Ti2ZrSnO8 (I-4)

Ti2ZrSnO8 was modelled from HfZrO4 (R-3m; itself made from HfO2 by substitution) by replacing Hf by Ti, then relaxing it anew from a structure of space group I41/a, then replacing 50% of the Zr by Sn in an ordered pattern.

We optimised the atoms and lattice with plane-wave PBEsol in VASP, keeping the symmetry. We then ran mBJ (VASP) on the result. For comparison we relaxed it with the machine-learned potential SevenNet-l3i5.

Computing times, on virtual CPUs of a shared server
Method | k-points | One run
PBEsol (VASP) | 7×7×7 | 6.1 min on 2 CPUs
mBJ (VASP) | 7×7×7 | 17 min on 4 CPUs
SevenNet-l3i5 | n/a | 1.4 s on 1 CPU
One run is the wall time to compute the 12-atom cell from scratch, at fixed geometry with those k-points, plus any analysis of its bands, orbitals and charges, which differs between methods.

A machine-learned potential finds that this structure, once disturbed, distorts and gains at least 16 meV per atom.

Tetragonal, I-4 (No. 82), with a = 4.930 Å, c = 10.517 Å
O 8g (0.268, 0.193, 0.0856), 8g (0.196, 0.240, 0.3364)
Sn 2b (0, 0, 1/2)
Zr 2d (1/2, 0, 1/4)
Ti 2a (0, 0, 0), 2c (0, 1/2, 1/4)

Zr has 8 O at 2.11 to 2.28 Å; Ti has 4 O at 1.84 to 1.86 Å; Sn has 8 O at 2.10 to 2.30 Å.

Property | Method and value
Band gap (eV) | PBEsol gives 2.35, mBJ gives 3.62
Formation energy (eV/atom) | PBEsol gives −2.844, SevenNet-l3i5 gives −2.682
Volume per atom (Å³) | PBEsol gives 10.65, SevenNet-l3i5 gives 11.05
Harmonic-mean electron mass (m_e) | PBEsol gives 1.160

In PBEsol the gap is indirect; the valence edge is mainly O p; the conduction edge is mainly Ti d and Sn s.

At 0 K, local-orbital WC in the program SIESTA finds no imaginary vibration at the zone centre, though SevenNet-l3i5 finds it unstable, with imaginary vibration at the zone centre (down to 57i cm⁻¹).